Relaxed structures: BaMgO2

Films of BaMgO2 with (100) faces were cut to different thicknesses. Each has the bulk's composition, and bare surfaces. Indices refer to the conventional cell of the ordered crystal (P4/nmm). The in-plane lattice was held at the bulk's, and all atoms relaxed.

BaMgO2 (P4/nmm), relaxed in r2SCAN+D4 (our DFT code):
{"group": "P4/nmm", "origin": 2, "cell": {"a": 3.927, "c": 7.778}, "sites": [["Ba", "2c", 0.25, 0.25, 0.6773], ["Mg", "2c", 0.25, 0.25, 0.0789], ["O", "2a", 0.25, 0.75, 0], ["O", "2c", 0.25, 0.25, 0.3392]]}

BaMgO2 (P4/nmm), relaxed in OFR2 (VASP):
{"group": "P4/nmm", "origin": 2, "cell": {"a": 3.912, "c": 7.733}, "sites": [["Ba", "2c", 0.25, 0.25, 0.6771], ["Mg", "2c", 0.25, 0.25, 0.0799], ["O", "2a", 0.25, 0.75, 0], ["O", "2c", 0.25, 0.25, 0.3415]]}

The (100) surface of BaMgO2 (P4/nmm), 5.9 Å film, relaxed in HSE06 (our DFT code):
12
Lattice="3.9283 0 0 0 7.792 0 0 0 16.9212" pbc="T T F"
O 0 0.132 6.43
Ba 1.964 2.611 6.568
Mg 1.964 7.045 6.565
O 1.964 5.044 6.703
Mg 0 0.605 8.461
O 0 2.627 8.461
Ba 0 5.299 8.461
O 1.964 7.782 8.461
O 1.964 5.044 10.218
Ba 1.964 2.611 10.353
Mg 1.964 7.045 10.357
O 0 0.132 10.491

The (100) surface of BaMgO2 (P4/nmm), 5.9 Å film, relaxed in PBEsol (our DFT code):
12
Lattice="3.9212 0 0 0 7.7367 0 0 0 16.9212" pbc="T T F"
O 0 0.142 6.427
Ba 1.961 2.576 6.582
Mg 1.961 6.995 6.555
O 1.961 4.992 6.719
O 1.961 0.01 8.461
Mg 0 0.606 8.461
O 0 2.629 8.461
Ba 0 5.26 8.461
O 1.961 4.992 10.202
Ba 1.961 2.576 10.339
Mg 1.961 6.995 10.366
O 0 0.142 10.494

The (100) surface of BaMgO2 (P4/nmm), 5.9 Å film, relaxed in r2SCAN (our DFT code):
12
Lattice="3.9357 0 0 0 7.7977 0 0 0 16.9212" pbc="T T F"
O 0 0.131 6.431
Ba 1.968 2.605 6.558
Mg 1.968 7.053 6.559
O 1.968 5.053 6.697
Mg 0 0.605 8.461
O 0 2.626 8.461
Ba 0 5.303 8.461
O 1.968 7.792 8.461
O 1.968 5.053 10.224
Ba 1.968 2.605 10.364
Mg 1.968 7.053 10.363
O 0 0.131 10.49

The (100) surface of BaMgO2 (P4/nmm), 5.9 Å film, relaxed in r2SCAN+D4 (our DFT code):
12
Lattice="3.9267 0 0 0 7.7778 0 0 0 16.9212" pbc="T T F"
O 0 0.137 6.43
Ba 1.963 2.595 6.555
Mg 1.963 7.035 6.558
O 1.963 5.04 6.696
Mg 0 0.603 8.461
O 0 2.619 8.461
Ba 0 5.288 8.461
O 1.963 7.767 8.461
O 1.963 5.04 10.226
Ba 1.963 2.595 10.366
Mg 1.963 7.035 10.363
O 0 0.137 10.491

The (100) surface of BaMgO2 (P4/nmm), 7.8 Å film, relaxed in HSE06 (our DFT code):
16
Lattice="3.9283 0 0 0 7.792 0 0 0 18.8817" pbc="T T F"
O 0 7.72 6.431
Ba 1.964 2.551 6.554
Mg 1.964 6.986 6.59
O 1.964 5.008 6.843
O 0 2.595 8.216
Mg 0 0.574 8.405
Ba 0 5.248 8.438
O 1.964 7.758 8.466
O 0 0.034 10.416
Ba 1.964 2.544 10.444
Mg 1.964 7.218 10.477
O 1.964 5.197 10.665
O 0 2.784 12.039
Mg 0 0.806 12.292
Ba 0 5.241 12.328
O 1.964 0.072 12.451

The (100) surface of BaMgO2 (P4/nmm), 7.8 Å film, relaxed in PBEsol (our DFT code):
16
Lattice="3.9212 0 0 0 7.7367 0 0 0 18.8817" pbc="T T F"
O 0 7.67 6.43
Ba 1.961 2.521 6.571
Mg 1.961 6.934 6.581
O 1.961 4.955 6.864
O 0 2.597 8.226
Mg 0 0.575 8.409
Ba 0 5.208 8.448
O 1.961 7.718 8.464
O 0 0.019 10.417
Ba 1.961 2.528 10.434
Mg 1.961 7.161 10.473
O 1.961 5.139 10.656
O 0 2.782 12.018
Mg 0 0.802 12.301
Ba 0 5.216 12.311
O 1.961 0.066 12.452

The (100) surface of BaMgO2 (P4/nmm), 7.8 Å film, relaxed in r2SCAN (our DFT code):
16
Lattice="3.9357 0 0 0 7.7977 0 0 0 18.8817" pbc="T T F"
O 0 7.726 6.432
Ba 1.968 2.544 6.539
Mg 1.968 6.989 6.585
O 1.968 5.011 6.838
O 0 2.59 8.222
Mg 0 0.571 8.406
Ba 0 5.249 8.45
O 1.968 7.765 8.464
O 0 0.033 10.417
Ba 1.968 2.549 10.432
Mg 1.968 7.226 10.476
O 1.968 5.207 10.659
O 0 2.786 12.044
Mg 0 0.809 12.297
Ba 0 5.254 12.343
O 1.968 0.072 12.45

The (100) surface of BaMgO2 (P4/nmm), 7.8 Å film, relaxed in r2SCAN+D4 (our DFT code):
16
Lattice="3.9267 0 0 0 7.7778 0 0 0 18.8817" pbc="T T F"
O 0 7.715 6.431
Ba 1.963 2.536 6.537
Mg 1.963 6.972 6.584
O 1.963 4.998 6.838
O 0 2.585 8.227
Mg 0 0.57 8.407
Ba 0 5.236 8.454
O 1.963 7.739 8.465
O 0 0.039 10.417
Ba 1.963 2.542 10.428
Mg 1.963 7.207 10.475
O 1.963 5.193 10.655
O 0 2.779 12.044
Mg 0 0.806 12.297
Ba 0 5.242 12.345
O 1.963 0.062 12.451

The (100) surface of BaMgO2 (P4/nmm), 9.8 Å film, relaxed in HSE06 (our DFT code):
20
Lattice="3.9283 0 0 0 7.792 0 0 0 20.8423" pbc="T T F"
O 0 0.046 6.413
Ba 1.964 2.604 6.568
Mg 1.964 7.038 6.563
O 1.964 5.051 6.768
O 0 2.632 8.336
O 1.964 0.018 8.449
Mg 0 0.612 8.401
Ba 0 5.29 8.439
O 0 0.129 10.421
Ba 1.964 2.523 10.421
O 1.964 5.14 10.421
Mg 1.964 7.187 10.421
O 1.964 0.018 12.393
Mg 0 0.612 12.441
Ba 0 5.29 12.403
O 0 2.632 12.507
O 1.964 5.051 14.074
Ba 1.964 2.604 14.274
Mg 1.964 7.038 14.279
O 0 0.046 14.429

The (100) surface of BaMgO2 (P4/nmm), 9.8 Å film, relaxed in PBEsol (our DFT code):
20
Lattice="3.9212 0 0 0 7.7367 0 0 0 20.8423" pbc="T T F"
O 0 0.056 6.412
Ba 1.961 2.571 6.59
Mg 1.961 6.986 6.555
O 1.961 4.997 6.792
O 0 2.634 8.35
O 1.961 0.029 8.448
Mg 0 0.613 8.407
Ba 0 5.252 8.448
O 0 0.121 10.421
Ba 1.961 2.51 10.421
O 1.961 5.083 10.421
Mg 1.961 7.131 10.421
O 1.961 0.029 12.394
Mg 0 0.613 12.436
Ba 0 5.252 12.394
O 0 2.634 12.493
O 1.961 4.997 14.051
Ba 1.961 2.571 14.252
Mg 1.961 6.986 14.287
O 0 0.056 14.43

The (100) surface of BaMgO2 (P4/nmm), 9.8 Å film, relaxed in r2SCAN (our DFT code):
20
Lattice="3.9357 0 0 0 7.7977 0 0 0 20.8423" pbc="T T F"
O 0 0.049 6.413
Ba 1.968 2.598 6.554
Mg 1.968 7.045 6.555
O 1.968 5.058 6.757
O 0 2.63 8.34
O 1.968 0.019 8.446
Mg 0 0.611 8.403
Ba 0 5.296 8.439
O 0 0.118 10.421
Ba 1.968 2.528 10.421
O 1.968 5.15 10.421
Mg 1.968 7.196 10.421
O 1.968 0.019 12.396
Mg 0 0.611 12.439
Ba 0 5.296 12.403
O 0 2.63 12.503
O 1.968 5.058 14.085
Ba 1.968 2.598 14.288
Mg 1.968 7.045 14.288
O 0 0.049 14.43

The (100) surface of BaMgO2 (P4/nmm), 9.8 Å film, relaxed in r2SCAN+D4 (our DFT code):
20
Lattice="3.9267 0 0 0 7.7778 0 0 0 20.8423" pbc="T T F"
O 0 0.057 6.414
Ba 1.963 2.588 6.555
Mg 1.963 7.028 6.556
O 1.963 5.045 6.759
O 0 2.624 8.345
O 1.963 0.014 8.448
Mg 0 0.609 8.406
Ba 0 5.282 8.443
O 0 0.12 10.421
Ba 1.963 2.52 10.421
O 1.963 5.136 10.421
Mg 1.963 7.176 10.421
O 1.963 0.014 12.394
Mg 0 0.609 12.436
Ba 0 5.282 12.399
O 0 2.624 12.497
O 1.963 5.045 14.083
Ba 1.963 2.588 14.287
Mg 1.963 7.028 14.286
O 0 0.057 14.428

The (100) surface of BaMgO2 (P4/nmm), 9.8 Å film, relaxed in OFR2 (VASP):
20
Lattice="3.9116 0 0 0 7.7343 0 0 0 20.8423" pbc="T T F"
O 0 0.059 6.422
Ba 1.956 2.568 6.583
Mg 1.956 6.987 6.564
O 1.956 5.004 6.784
Mg 0 0.61 8.412
O 0 2.624 8.354
O 1.956 0.022 8.452
Ba 0 5.25 8.451
O 0 0.122 10.421
Ba 1.956 2.508 10.421
O 1.956 5.092 10.421
Mg 1.956 7.132 10.421
O 1.956 0.022 12.39
Mg 0 0.61 12.43
Ba 0 5.25 12.391
O 0 2.624 12.488
O 1.956 5.004 14.058
Ba 1.956 2.568 14.26
Mg 1.956 6.987 14.278
O 0 0.059 14.421

The (100) surface of BaMgO2 (P4/nmm), 11.8 Å film, relaxed in HSE06 (our DFT code):
24
Lattice="3.9283 0 0 0 7.792 0 0 0 22.8029" pbc="T T F"
O 0 7.738 6.415
Ba 1.964 2.533 6.566
Mg 1.964 6.971 6.57
O 1.964 4.99 6.808
O 0 2.574 8.279
Mg 0 0.553 8.398
Ba 0 5.227 8.438
O 1.964 7.755 8.446
O 0 0.009 10.409
Ba 1.964 2.498 10.445
Mg 1.964 7.161 10.421
O 1.964 5.13 10.546
O 0 2.662 12.257
Mg 0 0.631 12.382
Ba 0 5.294 12.357
O 1.964 7.783 12.394
O 0 0.037 14.357
Ba 1.964 2.565 14.365
Mg 1.964 7.239 14.405
O 1.964 5.218 14.524
O 0 2.802 15.995
Mg 0 0.821 16.233
Ba 0 5.259 16.237
O 1.964 0.054 16.387

The (100) surface of BaMgO2 (P4/nmm), 11.8 Å film, relaxed in PBEsol (our DFT code):
24
Lattice="3.9212 0 0 0 7.7367 0 0 0 22.8029" pbc="T T F"
O 0 7.691 6.417
Ba 1.961 2.503 6.589
Mg 1.961 6.92 6.564
O 1.961 4.937 6.836
O 0 2.577 8.295
Mg 0 0.555 8.405
O 1.961 7.712 8.447
Ba 0 5.19 8.452
O 0 0.001 10.41
Ba 1.961 2.484 10.447
Mg 1.961 7.104 10.422
O 1.961 5.073 10.553
O 0 2.664 12.25
Mg 0 0.632 12.381
Ba 0 5.253 12.356
O 1.961 7.735 12.393
O 0 0.025 14.356
Ba 1.961 2.547 14.351
Mg 1.961 7.182 14.398
O 1.961 5.159 14.508
O 0 2.8 15.967
Mg 0 0.817 16.238
Ba 0 5.234 16.213
O 1.961 0.045 16.386

The (100) surface of BaMgO2 (P4/nmm), 11.8 Å film, relaxed in r2SCAN (our DFT code):
24
Lattice="3.9357 0 0 0 7.7977 0 0 0 22.8029" pbc="T T F"
O 0 7.746 6.414
Ba 1.968 2.527 6.548
Mg 1.968 6.976 6.561
O 1.968 4.995 6.798
O 0 2.57 8.282
Mg 0 0.55 8.397
Ba 0 5.231 8.443
O 1.968 7.76 8.442
O 0 0.005 10.408
Ba 1.968 2.5 10.434
Mg 1.968 7.168 10.421
O 1.968 5.138 10.54
O 0 2.66 12.263
Mg 0 0.629 12.382
Ba 0 5.298 12.369
O 1.968 7.792 12.395
O 0 0.037 14.361
Ba 1.968 2.567 14.36
Mg 1.968 7.247 14.406
O 1.968 5.227 14.521
O 0 2.803 16.005
Mg 0 0.822 16.241
Ba 0 5.27 16.255
O 1.968 0.052 16.389

The (100) surface of BaMgO2 (P4/nmm), 11.8 Å film, relaxed in r2SCAN+D4 (our DFT code):
24
Lattice="3.9267 0 0 0 7.7778 0 0 0 22.8029" pbc="T T F"
O 0 7.735 6.417
Ba 1.963 2.519 6.55
Mg 1.963 6.959 6.565
O 1.963 4.982 6.802
O 0 2.565 8.29
Mg 0 0.549 8.402
O 1.963 7.736 8.446
Ba 0 5.217 8.45
O 0 0.009 10.409
Ba 1.963 2.493 10.433
Mg 1.963 7.15 10.423
O 1.963 5.124 10.541
O 0 2.654 12.262
Mg 0 0.628 12.38
Ba 0 5.285 12.37
O 1.963 7.768 12.394
O 0 0.042 14.357
Ba 1.963 2.56 14.353
Mg 1.963 7.228 14.401
O 1.963 5.213 14.513
O 0 2.796 16.001
Mg 0 0.819 16.238
Ba 0 5.259 16.253
O 1.963 0.043 16.386

The (100) surface of BaMgO2 (P4/nmm), 11.8 Å film, relaxed in OFR2 (VASP):
24
Lattice="3.9116 0 0 0 7.7343 0 0 0 22.8029" pbc="T T F"
O 0 7.697 6.427
Ba 1.956 2.503 6.582
Mg 1.956 6.92 6.57
O 1.956 4.944 6.826
O 0 2.569 8.304
Mg 0 0.554 8.411
Ba 0 5.191 8.458
O 1.956 7.701 8.451
O 0 0.009 10.411
Ba 1.956 2.482 10.44
Mg 1.956 7.105 10.424
O 1.956 5.081 10.544
O 0 2.654 12.259
Mg 0 0.629 12.379
Ba 0 5.252 12.363
O 1.956 7.725 12.392
Ba 1.956 2.543 14.345
O 0 0.033 14.352
Mg 1.956 7.18 14.392
O 1.956 5.166 14.498
O 0 2.79 15.977
Mg 0 0.814 16.233
Ba 0 5.232 16.221
O 1.956 0.037 16.376
